Relaxed structures: Co2NiSn2S2

A uniaxial stress strained Co2NiSn2S2 along [001]. Positive strain is tensile. Indices refer to the conventional cell of the ordered crystal (C2/m). The atoms and the rest of the lattice relaxed, so that the only stress is the imposed one.

Co2NiSn2S2 (C2/m), -1% uniaxial strain along [001], relaxed in PBEsol (VASP):
{"group": "C2/m", "cell": {"a": 9.16, "b": 5.34, "c": 5.281, "beta": 124.99}, "sites": [["Co", "4e", 0.25, 0.25, 0], ["Ni", "2c", 0, 0, 0.5], ["S", "4i", 0.2163, 0.5, 0.2795], ["Sn", "2a", 0, 0, 0], ["Sn", "2d", 0, 0.5, 0.5]]}

Co2NiSn2S2 (C2/m), +1% uniaxial strain along [001], relaxed in PBEsol (VASP):
{"group": "C2/m", "cell": {"a": 9.168, "b": 5.308, "c": 5.388, "beta": 125.47}, "sites": [["Co", "4e", 0.25, 0.25, 0], ["Ni", "2c", 0, 0, 0.5], ["S", "4i", 0.2148, 0.5, 0.2746], ["Sn", "2a", 0, 0, 0], ["Sn", "2d", 0, 0.5, 0.5]]}

Co2NiSn2S2 (C2/m), +2% uniaxial strain along [001], relaxed in PBEsol (VASP):
{"group": "C2/m", "cell": {"a": 9.175, "b": 5.294, "c": 5.441, "beta": 125.72}, "sites": [["Co", "4e", 0.25, 0.25, 0], ["Ni", "2c", 0, 0, 0.5], ["S", "4i", 0.214, 0.5, 0.2722], ["Sn", "2a", 0, 0, 0], ["Sn", "2d", 0, 0.5, 0.5]]}

Co2NiSn2S2 (C2/m), +2% uniaxial strain along [001], other dimensions held, relaxed in PBEsol (VASP):
{"group": "C2/m", "cell": {"a": 9.225, "b": 5.324, "c": 5.441, "beta": 125.77}, "sites": [["Co", "4e", 0.25, 0.25, 0], ["Ni", "2c", 0, 0, 0.5], ["S", "4i", 0.215, 0.5, 0.2724], ["Sn", "2a", 0, 0, 0], ["Sn", "2d", 0, 0.5, 0.5]]}
